Relaxed structures: Sc4GeBiTe2

In Sc4GeBiTe2, a fraction x of the Sc atoms was replaced by Y. Every composition used one cell of 8 atoms with 4 of these sites, and the atoms and the lattice relaxed.

Sc4GeBiTe2 (P2/m), relaxed in PBEsol (our DFT code):
{"group": "P2/m", "cell": {"a": 7.062, "b": 4.054, "c": 7.084, "beta": 109.23}, "sites": [["Bi", "1f", 0, 0.5, 0.5], ["Ge", "1a", 0, 0, 0], ["Sc", "2m", 0.2346, 0, 0.7647], ["Sc", "2n", 0.2254, 0.5, 0.2255], ["Te", "1e", 0.5, 0.5, 0], ["Te", "1g", 0.5, 0, 0.5]]}

Sc4GeBiTe2 (P2/m), relaxed in BEEF-vdW (VASP):
{"group": "P2/m", "cell": {"a": 7.216, "b": 4.132, "c": 7.227, "beta": 109.24}, "sites": [["Bi", "1f", 0, 0.5, 0.5], ["Ge", "1a", 0, 0, 0], ["Sc", "2m", 0.2323, 0, 0.766], ["Sc", "2n", 0.2228, 0.5, 0.2234], ["Te", "1e", 0.5, 0.5, 0], ["Te", "1g", 0.5, 0, 0.5]]}

Sc4GeBiTe2 (P2/m), relaxed in r2SCAN+SOC (our DFT code):
{"group": "P2/m", "cell": {"a": 7.163, "b": 4.104, "c": 7.168, "beta": 109.24}, "sites": [["Bi", "1f", 0, 0.5, 0.5], ["Ge", "1a", 0, 0, 0], ["Sc", "2m", 0.2317, 0, 0.7644], ["Sc", "2n", 0.2229, 0.5, 0.2245], ["Te", "1e", 0.5, 0.5, 0], ["Te", "1g", 0.5, 0, 0.5]]}

Sc4GeBiTe2 (P2/m), relaxed in HSE06 (our DFT code):
{"group": "P2/m", "cell": {"a": 7.145, "b": 4.094, "c": 7.153, "beta": 109.31}, "sites": [["Bi", "1f", 0, 0.5, 0.5], ["Ge", "1a", 0, 0, 0], ["Sc", "2m", 0.2315, 0, 0.7643], ["Sc", "2n", 0.223, 0.5, 0.2248], ["Te", "1e", 0.5, 0.5, 0], ["Te", "1g", 0.5, 0, 0.5]]}

Sc4GeBiTe2 (P2/m), relaxed in LDA (SIESTA):
{"group": "P2/m", "cell": {"a": 7.012, "b": 4.024, "c": 7.028, "beta": 109.21}, "sites": [["Bi", "1f", 0, 0.5, 0.5], ["Ge", "1a", 0, 0, 0], ["Sc", "2m", 0.2342, 0, 0.7646], ["Sc", "2n", 0.2247, 0.5, 0.2251], ["Te", "1e", 0.5, 0.5, 0], ["Te", "1g", 0.5, 0, 0.5]]}

YSc3GeBiTe2 (Pm), relaxed in PBEsol (our DFT code):
{"group": "Pm", "cell": {"a": 7.154, "b": 4.119, "c": 7.176, "beta": 108.88}, "sites": [["Bi", "1b", 0.9865, 0.5, 0.4914], ["Ge", "1a", 0.9966, 0, 0.0032], ["Sc", "1a", 0.766, 0, 0.2344], ["Sc", "1b", 0.2193, 0.5, 0.2257], ["Sc", "1b", 0.776, 0.5, 0.7796], ["Te", "1a", 0.5057, 0, 0.4937], ["Te", "1b", 0.5087, 0.5, 0.0129], ["Y", "1a", 0.2411, 0, 0.7591]]}

Y2Sc2GeBiTe2 (P2/m), relaxed in PBEsol (our DFT code):
{"group": "P2/m", "cell": {"a": 7.257, "b": 4.19, "c": 7.276, "beta": 108.55}, "sites": [["Bi", "1f", 0, 0.5, 0.5], ["Ge", "1a", 0, 0, 0], ["Sc", "2n", 0.2173, 0.5, 0.2204], ["Te", "1e", 0.5, 0.5, 0], ["Te", "1g", 0.5, 0, 0.5], ["Y", "2m", 0.2402, 0, 0.7603]]}

Y2Sc2GeBiTe2 (P2/m), relaxed in BEEF-vdW (VASP):
{"group": "P2/m", "cell": {"a": 7.411, "b": 4.268, "c": 7.412, "beta": 108.4}, "sites": [["Bi", "1f", 0, 0.5, 0.5], ["Ge", "1a", 0, 0, 0], ["Sc", "2n", 0.2125, 0.5, 0.2169], ["Te", "1e", 0.5, 0.5, 0], ["Te", "1g", 0.5, 0, 0.5], ["Y", "2m", 0.2393, 0, 0.7604]]}

Y2Sc2GeBiTe2 (P2/m), relaxed in r2SCAN+SOC (our DFT code):
{"group": "P2/m", "cell": {"a": 7.363, "b": 4.241, "c": 7.368, "beta": 108.5}, "sites": [["Bi", "1e", 0.5, 0.5, 0], ["Ge", "1a", 0, 0, 0], ["Sc", "2n", 0.2184, 0.5, 0.2135], ["Te", "1f", 0, 0.5, 0.5], ["Te", "1g", 0.5, 0, 0.5], ["Y", "2m", 0.2405, 0, 0.7619]]}

Y2Sc2GeBiTe2 (P2/m), relaxed in HSE06 (our DFT code):
{"group": "P2/m", "cell": {"a": 7.344, "b": 4.231, "c": 7.345, "beta": 108.58}, "sites": [["Bi", "1f", 0, 0.5, 0.5], ["Ge", "1a", 0, 0, 0], ["Sc", "2n", 0.2137, 0.5, 0.2189], ["Te", "1e", 0.5, 0.5, 0], ["Te", "1g", 0.5, 0, 0.5], ["Y", "2m", 0.2388, 0, 0.7594]]}

Y2Sc2GeBiTe2 (P2/m), relaxed in LDA (SIESTA):
{"group": "P2/m", "cell": {"a": 7.203, "b": 4.159, "c": 7.215, "beta": 108.52}, "sites": [["Bi", "1f", 0, 0.5, 0.5], ["Ge", "1a", 0, 0, 0], ["Sc", "2n", 0.2172, 0.5, 0.2203], ["Te", "1e", 0.5, 0.5, 0], ["Te", "1g", 0.5, 0, 0.5], ["Y", "2m", 0.2397, 0, 0.7602]]}

Y3ScGeBiTe2 (Pm), relaxed in PBEsol (our DFT code):
{"group": "Pm", "cell": {"a": 7.339, "b": 4.23, "c": 7.364, "beta": 108.91}, "sites": [["Bi", "1b", 0.9909, 0.5, 0.5033], ["Ge", "1a", 0.993, 0, 0.9926], ["Sc", "1b", 0.7816, 0.5, 0.78], ["Te", "1a", 0.5098, 0, 0.5097], ["Te", "1b", 0.5029, 0.5, 0.9917], ["Y", "1a", 0.2354, 0, 0.7578], ["Y", "1a", 0.7595, 0, 0.2357], ["Y", "1b", 0.2269, 0.5, 0.2291]]}

Y4GeBiTe2 (P2/m), relaxed in PBEsol (our DFT code):
{"group": "P2/m", "cell": {"a": 7.432, "b": 4.274, "c": 7.463, "beta": 109.26}, "sites": [["Bi", "1f", 0, 0.5, 0.5], ["Ge", "1a", 0, 0, 0], ["Te", "1e", 0.5, 0.5, 0], ["Te", "1g", 0.5, 0, 0.5], ["Y", "2m", 0.2354, 0, 0.7619], ["Y", "2n", 0.2272, 0.5, 0.2283]]}

Y4GeBiTe2 (P2/m), relaxed in BEEF-vdW (VASP):
{"group": "P2/m", "cell": {"a": 7.582, "b": 4.346, "c": 7.597, "beta": 109.24}, "sites": [["Bi", "1f", 0, 0.5, 0.5], ["Ge", "1a", 0, 0, 0], ["Te", "1e", 0.5, 0.5, 0], ["Te", "1g", 0.5, 0, 0.5], ["Y", "2m", 0.2331, 0, 0.7631], ["Y", "2n", 0.2246, 0.5, 0.2263]]}

Y4GeBiTe2 (P2/m), relaxed in r2SCAN+SOC (our DFT code):
{"group": "P2/m", "cell": {"a": 7.549, "b": 4.328, "c": 7.556, "beta": 109.24}, "sites": [["Bi", "1f", 0, 0.5, 0.5], ["Ge", "1a", 0, 0, 0], ["Te", "1e", 0.5, 0.5, 0], ["Te", "1g", 0.5, 0, 0.5], ["Y", "2m", 0.2325, 0, 0.7617], ["Y", "2n", 0.2247, 0.5, 0.2271]]}

Y4GeBiTe2 (P2/m), relaxed in HSE06 (our DFT code):
{"group": "P2/m", "cell": {"a": 7.525, "b": 4.319, "c": 7.541, "beta": 109.32}, "sites": [["Bi", "1f", 0, 0.5, 0.5], ["Ge", "1a", 0, 0, 0], ["Te", "1e", 0.5, 0.5, 0], ["Te", "1g", 0.5, 0, 0.5], ["Y", "2m", 0.2329, 0, 0.7616], ["Y", "2n", 0.2253, 0.5, 0.2276]]}

Y4GeBiTe2 (P2/m), relaxed in LDA (SIESTA):
{"group": "P2/m", "cell": {"a": 7.374, "b": 4.241, "c": 7.4, "beta": 109.26}, "sites": [["Bi", "1f", 0, 0.5, 0.5], ["Ge", "1a", 0, 0, 0], ["Te", "1e", 0.5, 0.5, 0], ["Te", "1g", 0.5, 0, 0.5], ["Y", "2m", 0.2355, 0, 0.7615], ["Y", "2n", 0.2273, 0.5, 0.2285]]}
